Relaxed structures: V2IrC

A uniaxial stress strained V2IrC along [11-20]. Positive strain is tensile. Indices refer to the conventional cell of the ordered crystal (R3m). The atoms and the rest of the lattice relaxed, so that the only stress is the imposed one.

V2IrC (R3m), relaxed in SOGGA (VASP):
{"group": "R3m", "cell": {"a": 2.81, "c": 19.532}, "sites": [["C", "3a", 0, 0, 0.3915], ["Ir", "3a", 0, 0, 0.5594], ["V", "3a", 0, 0, 0.7827], ["V", "3a", 0, 0, 0]]}

V2IrC (R3m), -0.5% uniaxial strain along [11-20], relaxed in r2SCAN (our DFT code):
{"group": "Cm", "cell": {"a": 4.916, "b": 2.821, "c": 6.751, "beta": 104.07}, "sites": [["C", "2a", 0.1088, 0.5, 0.8258], ["Ir", "2a", 0.4399, 0, 0.3212], ["V", "2a", 0.2177, 0, 0.6521], ["V", "2a", 0.5, 0.5, 0.0001]]}

V2IrC (R3m), -0.5% uniaxial strain along [11-20], relaxed in PBEsol (our DFT code):
{"group": "Cm", "cell": {"a": 4.886, "b": 2.803, "c": 6.726, "beta": 104.03}, "sites": [["C", "2a", 0.1087, 0.5, 0.8254], ["Ir", "2a", 0.4399, 0, 0.3218], ["V", "2a", 0.2179, 0, 0.6522], ["V", "2a", 0.4999, 0.5, 0.9998]]}

V2IrC (R3m), -0.5% uniaxial strain along [11-20], relaxed in HSE06 (our DFT code):
{"group": "Cm", "cell": {"a": 4.884, "b": 2.802, "c": 6.703, "beta": 104.1}, "sites": [["C", "2a", 0.1087, 0.5, 0.8258], ["Ir", "2a", 0.4397, 0, 0.32], ["V", "2a", 0.0001, 0, 0.0003], ["V", "2a", 0.2179, 0, 0.6531]]}

V2IrC (R3m), +0.5% uniaxial strain along [11-20], relaxed in r2SCAN (our DFT code):
{"group": "Cm", "cell": {"a": 4.904, "b": 2.849, "c": 6.735, "beta": 104.02}, "sites": [["C", "2a", 0.1084, 0.5, 0.8258], ["Ir", "2a", 0.4409, 0, 0.3212], ["V", "2a", 0, 0, 0.9999], ["V", "2a", 0.2171, 0, 0.6523]]}

V2IrC (R3m), +0.5% uniaxial strain along [11-20], relaxed in PBEsol (our DFT code):
{"group": "Cm", "cell": {"a": 4.872, "b": 2.831, "c": 6.71, "beta": 103.99}, "sites": [["C", "2a", 0.1082, 0.5, 0.8254], ["Ir", "2a", 0.4414, 0, 0.3218], ["V", "2a", 0.2169, 0, 0.6523], ["V", "2a", 0.4999, 0.5, 0.9996]]}

V2IrC (R3m), +0.5% uniaxial strain along [11-20], relaxed in HSE06 (our DFT code):
{"group": "Cm", "cell": {"a": 4.87, "b": 2.83, "c": 6.688, "beta": 104.0}, "sites": [["C", "2a", 0.1085, 0.5, 0.8258], ["Ir", "2a", 0.4403, 0, 0.32], ["V", "2a", 0.0001, 0, 0.0001], ["V", "2a", 0.2175, 0, 0.6532]]}

V2IrC (R3m), +1% uniaxial strain along [11-20], relaxed in r2SCAN (our DFT code):
{"group": "Cm", "cell": {"a": 4.898, "b": 2.863, "c": 6.727, "beta": 104.01}, "sites": [["C", "2a", 0.1081, 0.5, 0.8258], ["Ir", "2a", 0.4416, 0, 0.3213], ["V", "2a", 0.2167, 0, 0.6523], ["V", "2a", 0.5, 0.5, 0.9998]]}

V2IrC (R3m), +1% uniaxial strain along [11-20], relaxed in PBEsol (our DFT code):
{"group": "Cm", "cell": {"a": 4.866, "b": 2.845, "c": 6.702, "beta": 103.98}, "sites": [["C", "2a", 0.1078, 0.5, 0.8255], ["Ir", "2a", 0.4423, 0, 0.3219], ["V", "2a", 0.2163, 0, 0.6524], ["V", "2a", 0.4999, 0.5, 0.9995]]}

V2IrC (R3m), +1% uniaxial strain along [11-20], relaxed in SOGGA (VASP):
{"group": "Cm", "cell": {"a": 4.853, "b": 2.838, "c": 6.694, "beta": 103.95}, "sites": [["C", "2a", 0.1079, 0.5, 0.8255], ["Ir", "2a", 0.4423, 0, 0.3219], ["V", "2a", 0, 0, 0.9998], ["V", "2a", 0.2162, 0, 0.652]]}

V2IrC (R3m), +1% uniaxial strain along [11-20], relaxed in HSE06 (our DFT code):
{"group": "Cm", "cell": {"a": 4.863, "b": 2.844, "c": 6.681, "beta": 103.96}, "sites": [["C", "2a", 0.1084, 0.5, 0.8259], ["Ir", "2a", 0.4406, 0, 0.3201], ["V", "2a", 0, 0, 0], ["V", "2a", 0.2174, 0, 0.6533]]}

V2IrC (R3m), +1% uniaxial strain along [11-20], other dimensions held, relaxed in r2SCAN (our DFT code):
{"group": "Cm", "cell": {"a": 4.91, "b": 2.863, "c": 6.743, "beta": 104.05}, "sites": [["C", "2a", 0.1082, 0.5, 0.8258], ["Ir", "2a", 0.4413, 0, 0.3212], ["V", "2a", 0, 0, 0.9997], ["V", "2a", 0.2168, 0, 0.6525]]}

V2IrC (R3m), +1% uniaxial strain along [11-20], other dimensions held, relaxed in PBEsol (our DFT code):
{"group": "Cm", "cell": {"a": 4.879, "b": 2.845, "c": 6.718, "beta": 104.01}, "sites": [["C", "2a", 0.108, 0.5, 0.8255], ["Ir", "2a", 0.4419, 0, 0.3218], ["V", "2a", 0.2166, 0, 0.6526], ["V", "2a", 0.4999, 0.5, 0.9994]]}

V2IrC (R3m), +1% uniaxial strain along [11-20], other dimensions held, relaxed in HSE06 (our DFT code):
{"group": "Cm", "cell": {"a": 4.877, "b": 2.844, "c": 6.696, "beta": 104.05}, "sites": [["C", "2a", 0.1084, 0.5, 0.8259], ["Ir", "2a", 0.4406, 0, 0.32], ["V", "2a", 0.0001, 0, 0.9999], ["V", "2a", 0.2173, 0, 0.6535]]}
